Relaxed structures: Ba3Pd2Ge4

Films of Ba3Pd2Ge4 with (110) faces were cut to different thicknesses. Each has the bulk's composition, and bare surfaces. Indices refer to the conventional cell of the ordered crystal (C2/m). The in-plane lattice was held at the bulk's, and all atoms relaxed.

Ba3Pd2Ge4 (C2/m), relaxed in PBEsol:
{"group": "C2/m", "cell": {"a": 12.499, "b": 4.193, "c": 9.034, "beta": 95.88}, "sites": [["Ba", "2a", 0, 0, 0], ["Ba", "4i", 0.1735, 0.5, 0.6618], ["Ge", "4i", 0.0464, 0, 0.3836], ["Ge", "4i", 0.2263, 0.5, 0.0694], ["Pd", "4i", 0.1059, 0.5, 0.2753]]}

The (110) surface of Ba3Pd2Ge4 (C2/m), 4.0 Å film, relaxed in r2SCAN:
9
Lattice="9.1665 0.0476 0 -0.6145 6.6548 0 0 0 16.1316" pbc="T T F"
Ba 5.653 1.422 6.66
Pd 2.411 0.782 7.063
Ge 0.342 2.04 7.124
Ge 5.07 4.98 7.805
Ba 8.545 5.343 8.066
Ge 2.854 5.659 8.326
Ge 8.195 1.944 9.007
Pd 6.127 3.201 9.069
Ba 2.885 2.562 9.471

The (110) surface of Ba3Pd2Ge4 (C2/m), 4.0 Å film, relaxed in PBEsol:
9
Lattice="9.0338 -0.0006 0 -0.6401 6.5609 0 0 0 16.1316" pbc="T T F"
Ba 5.546 1.398 6.661
Pd 2.392 0.768 7.078
Ge 0.375 2.077 7.142
Ge 4.993 4.91 7.795
Ba 8.394 5.221 8.066
Ge 2.761 5.532 8.336
Ge 8.019 1.805 8.989
Pd 6.002 3.114 9.054
Ba 2.848 2.483 9.471

The (110) surface of Ba3Pd2Ge4 (C2/m), 7.9 Å film, relaxed in r2SCAN:
18
Lattice="9.1665 0.0476 0 -0.6145 6.6548 0 0 0 20.1045" pbc="T T F"
Ba 5.715 1.553 6.697
Pd 2.204 0.74 6.843
Ge 0.069 1.989 6.928
Ge 5.056 4.905 7.873
Ba 8.582 5.383 7.941
Ge 2.892 5.94 8.313
Ge 8.185 1.99 9.094
Ba 2.596 2.628 9.253
Pd 6.101 3.399 9.522
Pd 1.815 5.881 10.582
Ba 5.321 6.652 10.851
Ge 0.346 0.635 11.01
Ge 5.024 3.339 11.791
Ba 8.5 3.944 12.163
Ge 2.86 4.374 12.232
Ge 8.461 0.636 13.176
Pd 6.327 1.884 13.261
Ba 2.816 1.072 13.408

The (110) surface of Ba3Pd2Ge4 (C2/m), 7.9 Å film, relaxed in PBEsol:
18
Lattice="9.0338 -0.0006 0 -0.6401 6.5609 0 0 0 20.1045" pbc="T T F"
Ba 5.643 1.504 6.741
Pd 2.195 0.734 6.852
Ge 0.082 1.98 6.928
Ge 4.998 4.823 7.897
Ba 8.443 5.267 7.984
Ge 2.818 5.834 8.328
Ge 8.055 1.896 9.107
Ba 2.557 2.568 9.252
Pd 6.01 3.309 9.534
Pd 1.744 5.794 10.571
Ba 5.197 6.535 10.852
Ge 0.339 0.646 10.997
Ge 4.936 3.269 11.777
Ba 8.345 3.835 12.12
Ge 2.756 4.28 12.208
Ge 8.312 0.562 13.176
Pd 6.199 1.808 13.252
Ba 2.751 1.038 13.363

The (110) surface of Ba3Pd2Ge4 (C2/m), 11.9 Å film, relaxed in r2SCAN:
27
Lattice="9.1665 0.0476 0 -0.6145 6.6548 0 0 0 24.0773" pbc="T T F"
Ba 5.766 1.64 6.665
Pd 2.265 0.827 6.807
Ge 0.077 2.022 6.942
Ge 5.064 4.926 7.798
Ba 8.59 5.414 7.83
Ge 2.953 6.029 8.271
Ge 8.233 2.012 9.144
Ba 2.606 2.704 9.272
Pd 6.104 3.419 9.488
Pd 1.802 5.907 10.456
Ba 5.898 0.073 10.802
Ge 0.253 0.551 10.891
Ge 5.064 3.356 11.794
Ba 8.538 3.984 12.039
Ge 2.846 4.564 12.283
Ge 8.271 0.714 13.187
Ba 2.626 1.192 13.275
Pd 6.108 2.014 13.621
Pd 1.805 4.501 14.59
Ba 5.303 5.216 14.806
Ge -0.324 5.909 14.933
Ge 4.956 1.891 15.806
Ba 8.486 2.553 16.247
Ge 2.846 2.994 16.279
Ge 7.832 5.899 17.135
Pd 6.258 0.438 17.271
Ba 2.143 6.28 17.412

The (110) surface of Ba3Pd2Ge4 (C2/m), 11.9 Å film, relaxed in PBEsol:
27
Lattice="9.0338 -0.0006 0 -0.6401 6.5609 0 0 0 24.0773" pbc="T T F"
Ba 5.675 1.603 6.727
Pd 2.241 0.845 6.836
Ge 0.081 2.03 6.96
Ge 5.006 4.863 7.843
Ba 8.456 5.316 7.898
Ge 2.87 5.939 8.29
Ge 8.089 1.947 9.166
Ba 2.566 2.655 9.297
Pd 6.008 3.351 9.514
Pd 1.736 5.815 10.469
Ba 5.795 0.062 10.816
Ge 0.259 0.559 10.908
Ge 4.988 3.304 11.801
Ba 8.394 3.882 12.039
Ge 2.766 4.459 12.276
Ge 8.135 0.644 13.17
Ba 2.599 1.141 13.262
Pd 6.018 1.949 13.609
Pd 1.746 4.413 14.564
Ba 5.188 5.108 14.78
Ge -0.335 5.817 14.912
Ge 4.884 1.825 15.787
Ba 8.332 2.447 16.179
Ge 2.748 2.901 16.234
Ge 7.673 5.734 17.117
Pd 6.153 0.358 17.242
Ba 2.079 6.161 17.35

The (110) surface of Ba3Pd2Ge4 (C2/m), 15.9 Å film, relaxed in r2SCAN:
36
Lattice="9.1665 0.0476 0 -0.6145 6.6548 0 0 0 28.0501" pbc="T T F"
Ba 5.729 1.575 6.691
Pd 2.222 0.764 6.874
Ge 0.048 1.995 6.914
Ba 8.576 5.371 7.8
Ge 5.08 4.858 7.907
Ge 2.915 5.902 8.258
Ge 8.191 1.932 9.105
Ba 2.577 2.636 9.272
Pd 6.109 3.351 9.555
Pd 1.775 5.892 10.452
Ba 5.872 0.091 10.78
Ge 0.283 0.581 10.916
Ge 5.053 3.401 11.809
Ba 8.517 3.986 11.973
Ge 2.829 4.558 12.226
Ge 8.251 0.662 13.171
Ba 2.648 1.239 13.316
Pd 6.135 2.026 13.579
Pd 1.767 4.535 14.471
Ba 5.255 5.322 14.734
Ge -0.349 5.899 14.88
Ge 5.074 2.003 15.824
Ba 8.552 2.623 16.077
Ge 2.849 3.16 16.241
Ge 7.62 5.98 17.134
Ba 2.031 6.47 17.27
Pd 6.127 0.669 17.599
Pd 1.793 3.21 18.495
Ba 5.325 3.925 18.779
Ge -0.289 4.629 18.945
Ge 4.988 0.659 19.792
Ge 2.822 1.703 20.143
Ba 8.493 1.238 20.25
Ge 7.854 4.566 21.136
Pd 5.68 5.797 21.176
Ba 2.173 4.986 21.359

The (110) surface of Ba3Pd2Ge4 (C2/m), 15.9 Å film, relaxed in PBEsol:
36
Lattice="9.0338 -0.0006 0 -0.6401 6.5609 0 0 0 28.0501" pbc="T T F"
Ba 5.65 1.566 6.759
Pd 2.213 0.801 6.886
Ge 0.071 2.03 6.952
Ge 5.026 4.832 7.944
Ba 8.444 5.299 7.883
Ge 2.836 5.842 8.287
Ge 8.057 1.883 9.138
Ba 2.548 2.613 9.303
Pd 6.02 3.309 9.578
Pd 1.711 5.821 10.468
Ba 5.769 0.096 10.811
Ge 0.297 0.614 10.945
Ge 4.975 3.365 11.823
Ba 8.373 3.899 11.989
Ge 2.747 4.468 12.23
Ge 8.11 0.605 13.171
Ba 2.619 1.199 13.322
Pd 6.042 1.98 13.577
Pd 1.712 4.444 14.473
Ba 5.135 5.225 14.728
Ge -0.356 5.819 14.879
Ge 5.007 1.956 15.82
Ba 8.415 2.524 16.061
Ge 2.779 3.059 16.227
Ge 7.457 5.811 17.105
Ba 1.985 6.328 17.239
Pd 6.043 0.603 17.582
Pd 1.734 3.115 18.472
Ba 5.206 3.811 18.747
Ge -0.303 4.541 18.912
Ge 4.918 0.582 19.763
Ge 2.728 1.593 20.106
Ba 8.344 1.124 20.167
Ge 7.683 4.394 21.098
Pd 5.541 5.623 21.164
Ba 2.104 4.859 21.291
